Computed properties of AuCu7In4 (P-3m1)

This crystal was derived from NiCu7In4 (P-3m1; itself made from Cu2In by substitution) by replacing Ni by Au.

We optimised the atoms and lattice with plane-wave r2SCAN in VASP, keeping the symmetry. For comparison we relaxed it with PBEsol (Quantum ESPRESSO), the machine-learned potential PET-OMat-S and AM05 (VASP).

Computing times, on virtual CPUs of a shared Intel Xeon server
Method | k-points | One run
r2SCAN (VASP) | 8×8×3 | not given
r2SCAN (GPAW) | 8×8×3 | 13 min on 8 CPUs
PBEsol (Quantum ESPRESSO) | 8×8×3 | not given
AM05 (VASP) | 8×8×3 | not given
SCAN (GPAW) | 8×8×3 | 17 min on 8 CPUs
PET-OMat-S | n/a | under 1 s on 1 CPU
One run is the wall time to compute the 12-atom cell from scratch, at fixed geometry with those k-points, plus any analysis of its bands, orbitals and charges, which differs between methods.

A machine-learned potential finds that this structure, once disturbed, distorts and gains at least 39 meV per atom. The density of states is a broadened average over interpolated bands, and can be 20% or more from the value at the Fermi level itself.

data_AuCu7In4
_symmetry_space_group_name_H-M 'P-3m1'
_symmetry_Int_Tables_number 164
_cell_length_a 4.413
_cell_length_b 4.413
_cell_length_c 10.951
_cell_angle_alpha 90
_cell_angle_beta 90
_cell_angle_gamma 120
loop_
_atom_site_label
_atom_site_fract_x
_atom_site_fract_y
_atom_site_fract_z
Au1 0 0 0.5
Cu1 0 0 0.2404
Cu2 0 0 0
Cu3 0.3333 0.6667 0.1562
Cu4 0.6667 0.3333 0.3308
In1 0.6667 0.3333 0.0945
In2 0.3333 0.6667 0.3928

Property | r2SCAN | PBEsol | PET-OMat-S | AM05
Formation energy (eV/atom) | 0.027 | 0.030 | 0.045 | 0.026
Volume per atom (Å³) | 15.39 | 15.00 | 15.80 | 15.08
Density of states within 0.4 eV of E_F (states/eV per atom) | 0.22 | 0.22 | n/a | 0.22

It has no band gap in r2SCAN.

At 0 K, PET-OMat-S finds almost no stiffness against one strain. In r2SCAN it is unstable against its elements.